Relaxed structures: YScInN3

In YScInN3, one N atom in 12 (next to 3 In, 1 Sc and 2 Y) was replaced by C, O or P. All runs used one cell of 24 atoms, in which the atoms and the lattice relaxed.

YScInN3 (P2/m), relaxed in r2SCAN+D3(BJ)-ATM:
{"group": "P2/m", "cell": {"a": 5.77, "b": 3.333, "c": 8.001, "beta": 90.05}, "sites": [["In", "1a", 0, 0, 0], ["In", "1e", 0.5, 0.5, 0], ["N", "1c", 0, 0, 0.5], ["N", "1h", 0.5, 0.5, 0.5], ["N", "2m", 0.3436, 0, 0.1656], ["N", "2n", 0.176, 0.5, 0.83], ["Sc", "2m", 0.3353, 0, 0.6697], ["Y", "2n", 0.1679, 0.5, 0.329]]}

C substituting for N (next to 3 In, 1 Sc and 2 Y) in YScInN3 (P2/m), 1 in 12, relaxed in r2SCAN:
24
Lattice="-5.8022 3.3516 0.0028 5.8022 3.3516 -0.0028 0.0041 3.3516 -8.0462" pbc="T T T"
N -3.825 6.703 -6.751
N 1.983 6.703 -6.687
N -1.024 5.056 -6.628
N -1.024 8.35 -6.628
Y 0.983 5.025 -5.407
Sc -1.912 6.703 -5.387
Sc 3.851 6.703 -5.395
Y 0.983 8.382 -5.407
N 0.002 3.352 -4.032
N -2.903 5.009 -4.022
N 2.899 5.046 -4.025
N 0.003 6.703 -4.026
Y -0.964 1.689 -2.661
Sc -3.851 3.352 -2.669
Y -0.964 5.015 -2.661
Sc 1.939 3.352 -2.648
N 1.025 1.689 -1.382
N 1.025 5.014 -1.382
N -1.99 3.352 -1.339
C 3.824 3.352 -1.275
In -2.9 1.683 -0.008
In -0.003 3.352 0
In -2.9 5.02 -0.008
In -0.018 6.703 -0.031

C substituting for N (next to 3 In, 1 Sc and 2 Y) in YScInN3 (P2/m), 1 in 12, relaxed in PBEsol:
24
Lattice="-5.7731 3.3357 0.0025 5.7731 3.3357 -0.0025 0.0036 3.3357 -7.9801" pbc="T T T"
In 0 6.671 -7.979
N -3.803 6.671 -6.688
N -1.019 5.031 -6.564
N 1.976 6.671 -6.62
N -1.019 8.312 -6.564
Y 0.978 5.001 -5.366
Y 0.978 8.342 -5.366
Sc -1.905 6.671 -5.335
Sc 3.833 6.671 -5.345
N 0.004 3.336 -3.998
N -2.887 4.988 -3.991
N 2.886 5.019 -3.993
N 0.004 6.671 -3.992
Y -0.96 1.68 -2.633
Sc -3.835 3.336 -2.649
Sc 1.927 3.336 -2.633
Y -0.96 4.992 -2.633
N 1.021 1.68 -1.383
N 1.021 4.991 -1.383
N -1.983 3.336 -1.34
C 3.802 3.336 -1.27
In -2.885 1.673 -0.011
In -2.885 4.998 -0.011
In -0.02 6.671 -0.031

C substituting for N (next to 3 In, 1 Sc and 2 Y) in YScInN3 (P2/m), 1 in 12, relaxed in r2SCAN+D3(BJ)-ATM:
24
Lattice="-5.7886 3.3433 0.0029 5.7886 3.3433 -0.0029 0.0041 3.3433 -8.0233" pbc="T T T"
In 0.001 6.687 -8.022
N -3.816 6.687 -6.731
N 1.978 6.687 -6.67
N -1.022 5.042 -6.61
N -1.022 8.331 -6.61
Y 0.981 5.013 -5.392
Sc -1.909 6.687 -5.368
Sc 3.846 6.687 -5.378
Y 0.981 8.361 -5.392
N -0.003 3.343 -4.024
N -2.897 4.999 -4.011
N 2.892 5.031 -4.014
N 0.003 6.687 -4.015
Y -0.961 1.685 -2.651
Sc -3.842 3.343 -2.66
Y -0.961 5.002 -2.651
Sc 1.937 3.343 -2.641
N 1.022 1.684 -1.379
N 1.022 5.002 -1.379
N -1.985 3.343 -1.334
C 3.814 3.343 -1.273
In -2.893 1.678 -0.008
In -2.893 5.008 -0.008
In -0.018 6.687 -0.03

C substituting for N (next to 3 In, 1 Sc and 2 Y) in YScInN3 (P2/m), 1 in 12, relaxed in HSE06:
24
Lattice="-5.7815 3.3402 0.0032 5.7815 3.3402 -0.0032 0.0046 3.3402 -8.0294" pbc="T T T"
N -3.814 6.68 -6.735
N 1.977 6.68 -6.67
N -1.019 5.039 -6.614
N -1.019 8.322 -6.614
Y 0.979 5.009 -5.397
Sc -1.908 6.68 -5.378
Sc 3.833 6.68 -5.39
Y 0.979 8.352 -5.397
N 0.011 3.34 -4.016
N -2.892 4.993 -4.014
N 2.889 5.028 -4.017
N 0.008 6.68 -4.012
Y -0.96 1.684 -2.659
Sc -3.841 3.34 -2.665
Sc 1.931 3.34 -2.656
Y -0.96 4.996 -2.659
N 1.02 1.683 -1.374
N 1.02 4.997 -1.374
N -1.979 3.34 -1.332
C 3.811 3.34 -1.274
In -2.89 1.678 -0.006
In -0.002 3.34 -0.001
In -2.89 5.002 -0.006
In -0.019 6.68 -0.03

O substituting for N (next to 3 In, 1 Sc and 2 Y) in YScInN3 (P2/m), 1 in 12, relaxed in r2SCAN:
24
Lattice="-5.7693 3.3273 -0.0088 5.7693 3.3273 0.0088 -0.012 3.3273 -8.0571" pbc="T T T"
In -2.905 5.024 -8.021
In -5.695 6.655 -8.007
In -2.905 8.285 -8.021
N 1.989 6.655 -6.761
N -1.011 4.965 -6.749
N -3.79 6.655 -6.705
N -1.011 8.345 -6.749
Y 0.956 5.001 -5.391
Sc 3.827 6.655 -5.371
Y 0.956 8.308 -5.391
Sc -1.953 6.655 -5.344
N -0.001 3.327 -4.005
N -2.89 5 -4.034
N 2.879 4.982 -4.025
N -0.024 6.655 -4.025
Y -0.975 1.671 -2.665
Sc -3.844 3.327 -2.695
Sc 1.888 3.327 -2.723
Y -0.975 4.984 -2.665
O 3.739 3.327 -1.397
N 1.013 1.655 -1.345
N -1.986 3.327 -1.318
N 1.013 4.999 -1.345
In 0.008 3.327 -0.007

O substituting for N (next to 3 In, 1 Sc and 2 Y) in YScInN3 (P2/m), 1 in 12, relaxed in PBEsol:
24
Lattice="-5.7401 3.3116 -0.0094 5.7401 3.3116 0.0094 -0.0128 3.3116 -8.0028" pbc="T T T"
In -2.89 5 -7.965
In -5.668 6.623 -7.953
In -2.89 8.246 -7.965
N -1.007 4.942 -6.694
N 1.979 6.623 -6.706
N -1.007 8.305 -6.694
N -3.769 6.623 -6.648
Y 0.95 4.978 -5.357
Y 0.95 8.269 -5.357
Sc -1.942 6.623 -5.306
Sc 3.809 6.623 -5.325
N -0.004 3.312 -3.979
N -2.875 4.975 -4.009
N 2.865 4.96 -4
N -0.022 6.623 -3.996
Sc 1.877 3.312 -2.707
Sc 1.912 6.623 -2.675
Y -0.971 1.662 -2.643
Y -0.971 4.961 -2.643
O 3.715 3.312 -1.402
N 1.01 1.649 -1.347
N -1.977 3.312 -1.317
N 1.01 4.975 -1.347
In 0.008 3.312 -0.008

O substituting for N (next to 3 In, 1 Sc and 2 Y) in YScInN3 (P2/m), 1 in 12, relaxed in r2SCAN+D3(BJ)-ATM:
24
Lattice="-5.7554 3.3195 -0.008 5.7554 3.3195 0.008 -0.0109 3.3195 -8.0369" pbc="T T T"
In -2.897 5.012 -8.001
In -5.683 6.639 -7.987
In -2.897 8.266 -8.001
N -1.007 4.953 -6.733
N -3.78 6.639 -6.689
N 1.985 6.639 -6.746
N -1.007 8.325 -6.733
Y 0.954 4.99 -5.378
Sc 3.819 6.639 -5.357
Y 0.954 8.288 -5.378
Sc -1.948 6.639 -5.33
N -0.002 3.32 -3.996
N -2.882 4.988 -4.024
N 2.874 4.97 -4.016
N -0.023 6.639 -4.015
Y -0.972 1.667 -2.657
Sc -3.835 3.32 -2.688
Sc 1.884 3.32 -2.716
Y -0.972 4.972 -2.657
O 3.731 3.32 -1.391
N 1.012 1.652 -1.344
N -1.98 3.32 -1.314
N 1.012 4.987 -1.344
In 0.007 3.32 -0.007

O substituting for N (next to 3 In, 1 Sc and 2 Y) in YScInN3 (P2/m), 1 in 12, relaxed in HSE06:
24
Lattice="-5.7506 3.3151 -0.0097 5.7506 3.3151 0.0097 -0.0132 3.3151 -8.0363" pbc="T T T"
In -2.896 5.007 -7.998
In -5.672 6.63 -7.981
In -2.896 8.253 -7.998
N -1.007 4.946 -6.735
N -3.778 6.63 -6.689
N 1.981 6.63 -6.748
N -1.007 8.315 -6.735
Y 0.952 4.983 -5.374
Sc 3.815 6.63 -5.355
Y 0.952 8.277 -5.374
Sc -1.947 6.63 -5.329
N -0.004 3.315 -3.997
N -2.881 4.981 -4.025
N 2.87 4.964 -4.016
N -0.025 6.63 -4.015
Y -0.973 1.665 -2.659
Sc -3.834 3.315 -2.687
Sc 1.883 3.315 -2.714
Y -0.973 4.965 -2.659
O 3.72 3.315 -1.401
N 1.008 1.648 -1.341
N -1.979 3.315 -1.311
N 1.008 4.982 -1.341
In 0.008 3.315 -0.007

P substituting for N (next to 3 In, 1 Sc and 2 Y) in YScInN3 (P2/m), 1 in 12, relaxed in r2SCAN:
24
Lattice="-5.959 3.4712 0.7066 5.959 3.4712 -0.7066 0.9793 3.4712 -8.662" pbc="T T T"
N 4.906 5.182 -7.213
N 2.125 6.942 -7.101
N -1.053 5.231 -6.506
N -3.802 6.942 -6.299
Sc 4.065 6.942 -6.343
Y 1.178 5.219 -5.944
Y 1.178 8.666 -5.944
Sc -1.867 6.942 -5.547
N 3.251 5.217 -4.505
N 0.447 3.471 -4.211
N 0.454 6.942 -4.174
N -2.708 5.197 -3.798
Sc 2.427 3.471 -3.427
Sc 2.448 6.942 -3.365
Y -0.483 1.78 -2.984
Y -0.483 5.163 -2.984
P 4.549 3.471 -1.817
N 1.66 1.714 -1.635
N 1.66 5.229 -1.635
N -1.344 3.471 -1.222
In 0.822 3.471 -0.482
In -2.308 1.909 0.099
In -2.308 5.033 0.099
In -5.023 3.471 0.32

P substituting for N (next to 3 In, 1 Sc and 2 Y) in YScInN3 (P2/m), 1 in 12, relaxed in PBEsol:
24
Lattice="-5.9189 3.4494 0.6956 5.9189 3.4494 -0.6956 0.9649 3.4494 -8.5928" pbc="T T T"
N 4.875 5.151 -7.134
N 2.115 6.899 -7.042
N -1.044 5.197 -6.439
N -3.774 6.899 -6.252
Sc 4.043 6.899 -6.267
Y 1.171 5.188 -5.896
Y 1.171 8.61 -5.896
Sc -1.852 6.899 -5.487
N 3.226 5.183 -4.471
N 0.434 3.449 -4.187
N 0.446 6.899 -4.142
N -2.693 5.165 -3.776
Sc 2.401 3.449 -3.397
Sc 2.43 6.899 -3.33
Y -0.484 1.769 -2.958
Y -0.484 5.13 -2.958
P 4.5 3.449 -1.812
N 1.648 1.703 -1.645
N 1.648 5.195 -1.645
N -1.343 3.449 -1.232
In 0.813 3.449 -0.483
In -2.298 1.9 0.107
In -2.298 4.999 0.107
In -5.003 3.449 0.307

P substituting for N (next to 3 In, 1 Sc and 2 Y) in YScInN3 (P2/m), 1 in 12, relaxed in r2SCAN+D3(BJ)-ATM:
24
Lattice="-5.943 3.4612 0.7019 5.943 3.4612 -0.7019 0.973 3.4612 -8.6344" pbc="T T T"
N 4.892 5.168 -7.185
N 2.119 6.922 -7.081
N -1.05 5.216 -6.483
N -3.791 6.922 -6.284
Sc 4.055 6.922 -6.314
Y 1.174 5.204 -5.925
Y 1.174 8.64 -5.925
Sc -1.861 6.922 -5.523
N 3.241 5.202 -4.492
N 0.442 3.461 -4.201
N 0.449 6.922 -4.163
N -2.702 5.182 -3.79
Sc 2.417 3.461 -3.411
Sc 2.44 6.922 -3.349
Y -0.485 1.775 -2.974
Y -0.485 5.148 -2.974
P 4.535 3.461 -1.809
N 1.656 1.71 -1.637
N 1.656 5.213 -1.637
N -1.344 3.461 -1.222
In 0.818 3.461 -0.483
In -2.304 1.904 0.101
In -2.304 5.018 0.101
In -5.012 3.461 0.314

P substituting for N (next to 3 In, 1 Sc and 2 Y) in YScInN3 (P2/m), 1 in 12, relaxed in HSE06:
24
Lattice="-5.9426 3.4638 0.7081 5.9426 3.4638 -0.7081 0.9811 3.4638 -8.642" pbc="T T T"
N 4.896 5.17 -7.204
N 2.119 6.928 -7.086
N -1.047 5.221 -6.496
N -3.791 6.928 -6.283
Sc 4.057 6.928 -6.336
Y 1.178 5.209 -5.932
Y 1.178 8.646 -5.932
Sc -1.857 6.928 -5.537
N 3.245 5.207 -4.493
N 0.447 3.464 -4.197
N 0.453 6.927 -4.161
N -2.698 5.184 -3.785
Sc 2.422 3.464 -3.425
Sc 2.444 6.927 -3.359
Y -0.479 1.775 -2.978
Y -0.479 5.152 -2.978
P 4.538 3.464 -1.822
N 1.655 1.71 -1.621
N 1.655 5.217 -1.621
N -1.34 3.464 -1.208
In 0.82 3.464 -0.48
In -2.299 1.901 0.097
In -2.299 5.026 0.097
In -5.01 3.464 0.324
